ScTiNO2 (Imma)

The starting structure is that of LaTiNO2 (Imma), with La replaced by Sc.

How was it computed?
The geometry is from HSE06 (VASP, 520 eV cutoff) under symmetry constraints. Values from r2SCAN (VASP) and the machine-learned potential MACE-MPA-0 follow a separate relaxation.

Computing times, on virtual CPUs of a shared Intel Xeon server
Method | k-points | One run
HSE06 (VASP) | 3×3×3 | 5.8 min on 8 CPUs
r2SCAN (VASP) | 7×7×7 | 6.3 min on 1 CPU
SCAN (VASP) | 7×7×7 | 2.3 min on 4 CPUs
TASK (VASP) | 7×7×7 | 29 min on 1 CPU
PBEsol0 (VASP) | 3×3×3 | 7 min on 6 CPUs
MACE-MPA-0 | n/a | under 1 s on 1 CPU
One run is the wall time to compute the 10-atom cell from scratch, at fixed geometry with those k-points, plus any analysis of its bands, orbitals and charges, which differs between methods. Semilocal runs correct the energies, forces and stresses of HSE06 (VASP) and PBEsol0 (VASP) for a coarse k-mesh, and a single run's time leaves them out.

A machine-learned potential finds that this structure, once disturbed, distorts and gains at least 64 meV per atom. Optical values are for the mean permittivity over polarisations, from direct transitions, broadened by 0.1 eV or more, and lack excitons, local fields and phonons. They have a k-mesh of their own (12×12×12), which can leave them a few per cent off. For HSE06 they come from its own bands, often on a coarser mesh. The onset of absorption is not the band gap. In tests on known crystals, it was typically 23% too low in PBEsol and 8% too low in r2SCAN, but 9% too high with the hybrid HSE06. In tests on transparent crystals, the index at 589 nm was typically 11% too high in PBEsol and 6% too high in r2SCAN, and 3 or 4% off with the hybrid HSE06. The HSE06 k-mesh is coarse, which can put its gap about 0.05 eV off.

Where are the atoms?
data_ScTiNO2
_symmetry_space_group_name_H-M 'Imma'
_symmetry_Int_Tables_number 74
_cell_length_a 5.311
_cell_length_b 7.613
_cell_length_c 5.232
_cell_angle_alpha 90
_cell_angle_beta 90
_cell_angle_gamma 90
loop_
_atom_site_label
_atom_site_fract_x
_atom_site_fract_y
_atom_site_fract_z
N1 0 0.25 0.6314
O1 0.25 0.0755 0.25
Sc1 0 0.25 0.0274
Ti1 0 0 0.5

What does the calculation predict?
Property | Method and value
Band gap (eV) | HSE06 gives 0.92, r2SCAN gives 0.21
Formation energy (eV/atom) | HSE06 gives −2.667, r2SCAN gives −2.790, MACE-MPA-0 gives −2.576
Volume per atom (Å³) | HSE06 gives 10.58, r2SCAN gives 10.72, MACE-MPA-0 gives 10.90
Onset of strong absorption (10 per μm), in eV | HSE06 gives 2.87, r2SCAN gives 2.08
Reflectance at 589 nm (%) | HSE06 gives 23.8, r2SCAN gives 31.0

In HSE06 the valence edge is mainly N p; the conduction edge is mainly Ti d. The hybrid PBEsol0 in the program VASP disagrees on the band gap, giving 1.53 eV.

What is known of its stability?
At 0 K, PBEsol in the program VASP finds it unstable, with imaginary vibration at the zone centre (down to 299i cm⁻¹).